Relaxed structures: NaAlAsO4F

Films of NaAlAsO4F were cut with (010) or (110) faces. Each has the bulk's composition, and bare surfaces. The in-plane lattice was held at the bulk's, and all atoms relaxed.

NaAlAsO4F (C2/c), relaxed in HSE06 (VASP):
{"group": "C2/c", "cell": {"a": 6.611, "b": 8.519, "c": 7.057, "beta": 115.72}, "sites": [["Al", "4a", 0, 0, 0], ["As", "4e", 0, 0.3137, 0.25], ["F", "4e", 0, 0.0649, 0.75], ["Na", "4e", 0, 0.3282, 0.75], ["O", "8f", 0.1003, 0.2023, 0.111], ["O", "8f", 0.2003, 0.4359, 0.413]]}

NaAlAsO4F (C2/c), relaxed in PBEsol (Quantum ESPRESSO):
{"group": "C2/c", "cell": {"a": 6.621, "b": 8.567, "c": 7.057, "beta": 115.61}, "sites": [["Al", "4a", 0, 0, 0], ["As", "4e", 0, 0.3122, 0.25], ["F", "4e", 0, 0.0658, 0.75], ["Na", "4e", 0, 0.33, 0.75], ["O", "8f", 0.1056, 0.201, 0.1105], ["O", "8f", 0.2005, 0.4358, 0.4191]]}

The (010) surface of NaAlAsO4F (C2/c), 8.5 Å film, relaxed in HSE06 (VASP):
32
Lattice="7.0573 -0.0034 0 -2.8664 5.958 0 0 0 20.7163" pbc="T T F"
Na 1.764 -0.001 6.735
As 5.293 -0.003 6.673
O 0.957 2.568 6.685
O -0.295 3.389 6.685
F 3.86 2.976 7.55
O 5.753 1.172 7.755
O 1.966 4.781 7.755
Al -1.336 3.001 8.201
Al 1.999 2.955 8.201
O 2.327 1.17 8.673
O -1.665 4.787 8.673
F 0.331 2.978 9.009
Na 5.293 -0.003 9.65
As 1.764 -0.001 9.775
O 5.124 2.424 9.973
O 2.596 3.529 9.973
O 0.5 0.551 10.743
O 0.162 5.405 10.743
As 3.86 2.976 10.941
Na 0.331 2.978 11.066
F 5.293 -0.003 11.708
O 3.297 1.806 12.043
O 4.423 4.147 12.043
Al 3.626 0.021 12.515
Al 4.094 5.932 12.515
O -0.129 1.804 12.962
O 0.791 4.153 12.962
F 1.764 -0.001 13.166
O 4.667 0.408 14.031
As 0.331 2.978 14.043
Na 3.86 2.976 13.982
O 3.052 5.545 14.031

The (010) surface of NaAlAsO4F (C2/c), 8.5 Å film, relaxed in PBEsol (Quantum ESPRESSO):
32
Lattice="7.0568 0.001 0 -2.8624 5.9697 0 0 0 20.7163" pbc="T T F"
As 5.293 0.001 6.639
Na 1.764 0 6.706
O 0.959 2.575 6.65
O -0.293 3.396 6.65
F 3.861 2.986 7.529
O 5.754 1.188 7.76
O 1.969 4.783 7.76
Al -1.345 3.006 8.187
Al 2.011 2.965 8.187
O 2.358 1.176 8.64
O -1.692 4.794 8.64
F 0.333 2.985 8.991
Na 5.293 0.001 9.648
As 1.764 0 9.767
O 5.147 2.416 9.975
O 2.576 3.555 9.975
O 0.478 0.569 10.742
O 0.188 5.401 10.742
As 3.861 2.986 10.95
Na 0.333 2.985 11.068
F 5.293 0.001 11.725
O 3.267 1.81 12.076
O 4.456 4.162 12.076
Al 3.615 0.021 12.529
Al 4.108 5.95 12.529
O -0.128 1.798 12.956
O 0.794 4.172 12.956
F 1.764 0 13.187
Na 3.861 2.986 14.011
O 4.667 0.411 14.066
As 0.333 2.985 14.078
O 3.056 5.56 14.066

The (010) surface of NaAlAsO4F (C2/c), 8.5 Å film, relaxed in r2SCAN (VASP):
32
Lattice="7.0071 0.0082 0 -2.8362 5.9319 0 0 0 20.7163" pbc="T T F"
Na 1.752 0.002 6.732
As 5.255 0.006 6.672
O 0.967 2.542 6.679
O -0.3 3.393 6.679
F 3.837 2.972 7.553
O 5.737 1.174 7.767
O 1.938 4.77 7.767
Al -1.328 2.986 8.203
Al 1.996 2.95 8.203
O 2.339 1.169 8.669
O -1.672 4.767 8.669
F 0.334 2.968 9.006
Na 5.255 0.006 9.655
As 1.752 0.002 9.771
O 5.099 2.404 9.974
O 2.576 3.54 9.974
O 0.49 0.57 10.742
O 0.177 5.366 10.742
As 3.837 2.972 10.945
Na 0.334 2.968 11.061
F 5.255 0.006 11.71
O 3.25 1.805 12.047
O 4.425 4.139 12.047
Al 3.593 0.024 12.513
Al 4.081 5.92 12.513
O -0.148 1.8 12.949
O 0.815 4.136 12.949
F 1.752 0.002 13.164
O 4.622 0.432 14.037
As 0.334 2.968 14.044
Na 3.837 2.972 13.985
O 3.053 5.513 14.037
